Relaxed structures: FeNiB2

Films of FeNiB2 with (100) faces were cut to different thicknesses. Each has the bulk's composition, and bare surfaces. The in-plane lattice was held at the bulk's, and all atoms relaxed.

FeNiB2 (I-4m2), spin-polarized, relaxed in PBE:
{"group": "I-4m2", "cell": {"a": 2.954, "c": 14.712}, "sites": [["B", "4e", 0, 0, 0.3419], ["B", "4f", 0, 0.5, 0.0877], ["Fe", "4f", 0, 0.5, 0.5559], ["Ni", "4e", 0, 0, 0.1985]]}

The (100) surface of FeNiB2 (I-4m2), 4.4 Å film, spin-polarized, relaxed in PBE:
24
Lattice="2.9541 0 0 0 14.7117 0 0 0 15.954" pbc="T T F"
B 0 1.372 6.529
B 1.477 2.254 6.469
Ni 1.477 4.457 6.596
B 0 5.998 6.56
Fe 0 8.056 6.607
Ni 1.477 10.336 6.629
B 1.477 12.407 6.568
Fe 0 13.9 6.576
Fe 1.477 0.854 7.977
Ni 0 2.888 7.977
B 0 4.92 7.977
Fe 1.477 6.565 7.977
B 1.477 8.662 7.977
B 0 9.748 7.977
Ni 0 11.823 7.977
B 1.477 13.52 7.977
Fe 0 8.056 9.347
Ni 1.477 10.336 9.325
B 0 1.372 9.425
Ni 1.477 4.457 9.358
B 0 5.998 9.394
B 1.477 12.407 9.386
Fe 0 13.9 9.378
B 1.477 2.254 9.485

The (100) surface of FeNiB2 (I-4m2), 5.9 Å film, spin-polarized, relaxed in PBE:
32
Lattice="2.9541 0 0 0 14.7117 0 0 0 17.431" pbc="T T F"
Fe 0 8.038 6.541
B 1.477 12.43 6.549
B 1.477 2.274 6.605
Ni 1.477 4.403 6.636
B 0 6.005 6.575
Ni 1.477 10.368 6.563
Fe 0 13.946 6.628
B 0 1.345 6.658
B 1.477 8.632 7.821
B 0 9.72 7.81
Fe 1.477 6.533 7.945
Ni 0 11.818 7.93
B 0 4.963 7.976
B 1.477 13.466 7.988
Fe 1.477 0.846 8.069
Ni 0 2.907 8.088
Ni 1.477 10.263 9.343
B 0 6.11 9.443
Fe 0 8.201 9.362
Ni 1.477 4.462 9.501
B 1.477 12.319 9.455
Fe 0 13.889 9.486
B 0 1.276 9.61
B 1.477 2.364 9.621
Fe 1.477 6.59 10.803
B 1.477 8.701 10.773
B 0 9.63 10.826
Ni 0 11.759 10.795
Fe 1.477 0.682 10.89
Ni 0 3.013 10.868
B 0 5.074 10.882
B 1.477 13.361 10.856

The (100) surface of FeNiB2 (I-4m2), 7.4 Å film, spin-polarized, relaxed in PBE:
40
Lattice="2.9541 0 0 0 14.7117 0 0 0 18.908" pbc="T T F"
B 0 1.345 6.546
B 1.477 2.257 6.493
Ni 1.477 4.437 6.613
B 0 6.05 6.591
Fe 0 8.064 6.608
Ni 1.477 10.343 6.65
B 1.477 12.391 6.567
Fe 0 13.907 6.615
B 1.477 8.629 7.929
B 0 9.712 7.925
Fe 1.477 0.839 7.99
Ni 0 2.903 8.002
B 0 4.97 7.954
Fe 1.477 6.538 7.991
Ni 0 11.81 7.985
B 1.477 13.47 7.981
B 0 1.307 9.454
B 1.477 2.348 9.454
Ni 1.477 4.438 9.454
B 0 6.033 9.454
Fe 0 8.193 9.454
Ni 1.477 10.281 9.454
B 1.477 12.389 9.454
Fe 0 13.913 9.454
Fe 1.477 0.839 10.918
Ni 0 2.903 10.906
Fe 1.477 6.538 10.917
Ni 0 11.81 10.923
B 1.477 13.47 10.927
B 0 4.97 10.954
B 1.477 8.629 10.979
B 0 9.712 10.983
Ni 1.477 4.437 12.295
B 0 6.05 12.316
Fe 0 8.064 12.3
Ni 1.477 10.343 12.258
B 1.477 12.391 12.341
Fe 0 13.907 12.293
B 0 1.345 12.362
B 1.477 2.257 12.415
